Relaxed structures: Sc3InAlN5

Films of Sc3InAlN5 with (110) faces were cut to different thicknesses. Each has the bulk's composition, and bare surfaces. The in-plane lattice was held at the bulk's, and all atoms relaxed.

The (110) surface of Sc3InAlN5 (I4mm), 4.5 Å film, relaxed in PBEsol (VASP):
20
Lattice="11.337 -0.0004 0 -0.8751 4.368 0 0 0 15.2273" pbc="T T F"
N 4.378 0.877 6.434
Sc 6.653 1.333 6.524
Sc 10.792 2.162 6.517
In 3.955 3.064 6.477
N 10.316 4.338 6.545
Sc 2.113 0.423 6.554
N 8.731 1.749 6.562
N 1.635 2.599 6.575
N 6.328 3.539 6.569
Al 8.31 3.936 6.722
Al 8.747 1.752 8.505
N 2.073 0.415 8.653
N 6.765 1.355 8.659
N 10.753 2.154 8.682
Sc 1.675 2.607 8.673
Sc 6.215 3.517 8.703
N 8.293 3.933 8.665
Sc 10.354 4.346 8.711
In 4.393 0.88 8.75
N 3.94 3.061 8.793

The (110) surface of Sc3InAlN5 (I4mm), 6.7 Å film, relaxed in PBEsol (VASP):
30
Lattice="11.337 -0.0004 0 -0.8751 4.368 0 0 0 17.4546" pbc="T T F"
N 4.363 0.874 6.406
In 3.941 3.061 6.392
Sc 2.091 0.419 6.536
N 1.634 2.599 6.528
N 6.361 3.546 6.543
N 10.311 4.337 6.535
Sc 6.694 1.341 6.552
Sc 10.787 2.161 6.559
N 8.735 1.75 6.742
Al 8.307 3.936 6.797
N 2.085 0.418 8.727
In 4.378 0.877 8.727
N 6.675 1.337 8.727
Al 8.737 1.75 8.727
N 10.83 2.17 8.727
Sc 1.718 2.616 8.727
N 3.94 3.061 8.727
Sc 6.122 3.498 8.727
N 8.293 3.933 8.727
Sc 10.4 4.355 8.727
N 8.735 1.75 10.713
Al 8.307 3.936 10.657
Sc 2.091 0.419 10.918
Sc 6.694 1.341 10.903
Sc 10.787 2.161 10.895
N 1.634 2.599 10.926
N 6.361 3.546 10.912
N 10.311 4.337 10.919
N 4.363 0.874 11.048
In 3.941 3.061 11.063

The (110) surface of Sc3InAlN5 (I4mm), 8.9 Å film, relaxed in PBEsol (VASP):
40
Lattice="11.337 -0.0004 0 -0.8751 4.368 0 0 0 19.6819" pbc="T T F"
N 4.376 0.877 6.361
In 3.938 3.061 6.361
Sc 2.059 0.412 6.521
N 1.622 2.597 6.522
Sc 6.721 1.346 6.563
Sc 10.765 2.157 6.581
N 6.388 3.551 6.577
N 10.289 4.333 6.568
N 8.741 1.751 6.813
Al 8.315 3.937 6.874
N 2.097 0.42 8.677
In 4.375 0.877 8.653
N 6.681 1.338 8.725
N 10.835 2.171 8.741
Sc 1.72 2.616 8.695
N 3.932 3.059 8.697
Sc 6.136 3.501 8.743
Al 8.727 1.748 8.808
N 8.291 3.933 8.848
Sc 10.41 4.357 8.773
N 8.729 1.749 10.834
Sc 6.573 1.317 10.939
Sc 10.847 2.173 10.909
Al 8.289 3.932 10.874
N 10.398 4.355 10.941
Sc 2.158 0.432 10.987
N 4.369 0.875 10.985
N 1.66 2.604 11.005
In 3.938 3.061 11.029
N 6.244 3.522 10.957
Al 8.753 1.753 12.808
N 8.304 3.935 12.869
N 6.826 1.367 13.105
N 10.727 2.149 13.114
Sc 6.283 3.53 13.118
Sc 10.327 4.341 13.101
N 2.059 0.413 13.16
Sc 1.621 2.596 13.161
In 4.376 0.877 13.321
N 3.938 3.061 13.321
